Relaxed structures: KNaAl2Si2

In KNaAl2Si2, every Al atom was replaced by Ga, In or Tl. Each began in the structure of KNaAl2Si2, and the atoms and the lattice relaxed within its symmetry.

KNaGa2Si2 (P4mm), relaxed in PBEsol (our DFT code):
{"group": "P4mm", "cell": {"a": 4.167, "c": 7.917}, "sites": [["Ga", "2c", 0, 0.5, 0.628], ["K", "1a", 0, 0, 0.9934], ["Na", "1b", 0.5, 0.5, 0.3082], ["Si", "1a", 0, 0, 0.4329], ["Si", "1b", 0.5, 0.5, 0.8182]]}

KNaGa2Si2 (P4mm), relaxed in LDA (GPAW):
{"group": "P4mm", "cell": {"a": 4.147, "c": 7.657}, "sites": [["Ga", "2c", 0, 0.5, 0.6301], ["K", "1a", 0, 0, 0.9919], ["Na", "1b", 0.5, 0.5, 0.2996], ["Si", "1a", 0, 0, 0.4297], ["Si", "1b", 0.5, 0.5, 0.8275]]}

KNaIn2Si2 (P4mm), relaxed in PBEsol (our DFT code):
{"group": "P4mm", "cell": {"a": 4.477, "c": 7.822}, "sites": [["In", "2c", 0, 0.5, 0.6324], ["K", "1a", 0, 0, 0.9928], ["Na", "1b", 0.5, 0.5, 0.2866], ["Si", "1a", 0, 0, 0.419], ["Si", "1b", 0.5, 0.5, 0.8457]]}

KNaIn2Si2 (P4mm), relaxed in LDA (GPAW):
{"group": "P4mm", "cell": {"a": 4.42, "c": 7.637}, "sites": [["In", "2c", 0, 0.5, 0.6332], ["K", "1a", 0, 0, 0.9912], ["Na", "1b", 0.5, 0.5, 0.2837], ["Si", "1a", 0, 0, 0.417], ["Si", "1b", 0.5, 0.5, 0.8505]]}

KNaTl2Si2 (P4mm), relaxed in PBEsol (our DFT code):
{"group": "P4mm", "cell": {"a": 4.619, "c": 7.733}, "sites": [["K", "1a", 0, 0, 0.9877], ["Na", "1b", 0.5, 0.5, 0.2869], ["Si", "1a", 0, 0, 0.4152], ["Si", "1b", 0.5, 0.5, 0.8534], ["Tl", "2c", 0, 0.5, 0.6328]]}

KNaTl2Si2 (P4mm), relaxed in LDA (GPAW):
{"group": "P4mm", "cell": {"a": 4.558, "c": 7.557}, "sites": [["K", "1a", 0, 0, 0.9854], ["Na", "1b", 0.5, 0.5, 0.2863], ["Si", "1a", 0, 0, 0.4134], ["Si", "1b", 0.5, 0.5, 0.8571], ["Tl", "2c", 0, 0.5, 0.6333]]}

KNaGa2Si2 (P4mm), held on the lattice of KNaAl2Si2, relaxed in r2SCAN (our DFT code):
{"group": "P4mm", "cell": {"a": 4.171, "c": 8.043}, "sites": [["Ga", "2c", 0, 0.5, 0.6263], ["K", "1a", 0, 0, 0.9939], ["Na", "1b", 0.5, 0.5, 0.3157], ["Si", "1a", 0, 0, 0.4342], ["Si", "1b", 0.5, 0.5, 0.8124]]}

KNaGa2Si2 (P4mm), held on the lattice of KNaAl2Si2, relaxed in PBEsol (our DFT code):
{"group": "P4mm", "cell": {"a": 4.166, "c": 7.913}, "sites": [["Ga", "2c", 0, 0.5, 0.6281], ["K", "1a", 0, 0, 0.9934], ["Na", "1b", 0.5, 0.5, 0.308], ["Si", "1a", 0, 0, 0.4329], ["Si", "1b", 0.5, 0.5, 0.8184]]}

KNaGa2Si2 (P4mm), held on the lattice of KNaAl2Si2, relaxed in LDA (GPAW):
{"group": "P4mm", "cell": {"a": 4.133, "c": 7.696}, "sites": [["Ga", "2c", 0, 0.5, 0.6297], ["K", "1a", 0, 0, 0.9925], ["Na", "1b", 0.5, 0.5, 0.3009], ["Si", "1a", 0, 0, 0.4295], ["Si", "1b", 0.5, 0.5, 0.8265]]}
